Y2CoReCSi2 (Cm)

This crystal was modelled from Y2CoMnCSi2 (Cm) by replacing Mn by Re.

How was it computed?
The geometry is from r2SCAN (VASP, 520 eV cutoff) under symmetry constraints. Values from PBEsol (VASP) and the machine-learned potential PET-OMat-S follow a separate relaxation.

Computing times, on virtual CPUs of a shared Intel Xeon server
Method | k-points | One run
r2SCAN (VASP) | 12×12×8 | not given
r2SCAN (GPAW) | 12×12×8 | 32 min on 8 CPUs
PBEsol (VASP) | 12×12×8 | not given
PET-OMat-S | n/a | under 1 s on 1 CPU
One run is the wall time to compute the 7-atom cell from scratch, at fixed geometry with those k-points, plus any analysis of its bands, orbitals and charges, which differs between methods.

The properties listed below are for a state with no moment on Co. The formation energy's elemental references include diamond-cubic C. The density of states is a broadened average over interpolated bands, and can be 20% or more from the value at the Fermi level itself.

What does the calculation predict?
Property | Method and value
Formation energy (eV/atom) | r2SCAN gives −0.716, PBEsol gives −0.710, PET-OMat-S gives −0.680
Volume per atom (Å³) | r2SCAN gives 16.33, PBEsol gives 15.95, PET-OMat-S gives 16.45
Bulk modulus (GPa) | PET-OMat-S gives 127
Density of states at E_F (states/eV per atom) | r2SCAN gives 0.38, PBEsol gives 0.42

It has no band gap in r2SCAN, and the states at the Fermi level are mainly Co d, Y d and Re d.

What is known of its stability?
At 0 K, PET-OMat-S finds no imaginary vibration in a supercell of 56 atoms.

Where are the atoms?
The crystal is monoclinic, Cm (No. 8), with a = 10.798 Å, b = 4.005 Å, c = 6.819 Å, β = 129.2°. Its sites are C 2a (0.5662, 0, 0.836); Si 2a (0.3970, 0, 0.207), 2a (0.7086, 0, 0.418); Re 2a (0.3585, 0, 0.521); Co 2a (0.7659, 0, 0.140); Y 2a (0.9992, 0, 0.000), 2a (0.1224, 0, 0.655).